Crystal record: Al2ScSn (P4/mmm)

This crystal was derived from Mg2ScSn (P4/mmm) by replacing Mg by Al.

We optimised the atoms and lattice with plane-wave r2SCAN in our DFT code, keeping the symmetry. For comparison we relaxed it with PBEsol (our DFT code).

Computing times, on virtual CPUs of a shared AMD EPYC server
Method | k-points | One run
r2SCAN (our DFT code) | 8×8×8 | 18 s on 1 CPU
PBEsol (our DFT code) | 8×8×8 | 16 s on 1 CPU
rSCAN (VASP) | 8×8×8 | not given
HSE06 (our DFT code) | 7×7×7 | 37 s on 2 CPUs
One run is the wall time to compute the 4-atom cell from scratch, at fixed geometry with those k-points, plus any analysis of its bands, orbitals and charges, which differs between methods.

The plasma energy is the unscreened one, from the bands' slopes on the Fermi surface, which was sampled on a fine grid of its own, and not on the k-mesh. It is not the plasmon's energy, which is shifted by transitions between bands. Among metals that have been measured, Drude fits to optical data mostly come within 10% of such values for simple and noble metals. They are up to about 40% lower for transition metals and their compounds, and lower still for strongly correlated ones. The mean over directions is a root mean square. The resistivity is only the part that phonons cause in a perfect, ordered crystal, by the Boltzmann equation with harmonic phonons and no thermal expansion. In tests, half of 74 compounds measured 1.1 to 2 times r2SCAN's value, or 1.2 to 2.1 times PBEsol's, in part from their defects. A quarter measured more, carbides often several times as much, and a few about a third less than was computed. The mean over directions is the inverse of the mean conductivity, and is near a polycrystal's value.

The crystal is tetragonal (P4/mmm). Its primitive cell in extended XYZ format, in Å:
4
Lattice="4.2532 0 0 0 4.2532 0 0 0 4.24" pbc="T T T"
Al 0 2.127 2.12
Al 2.127 0 2.12
Sc 0 0 0
Sn 2.127 2.127 0

Property | r2SCAN | PBEsol
Formation energy (eV/atom) | −0.341 | −0.386
Volume per atom (Å³) | 19.17 | 18.90
Resistivity from phonons at 300 K (mean over directions), in μΩ cm | 12.8 | 12.4
Drude plasma energy (mean over directions), in eV | 7.02 | 6.90

It has no band gap in r2SCAN. It has none in HSE06 either.

At 0 K, r2SCAN finds no imaginary vibration in a supercell of 108 atoms.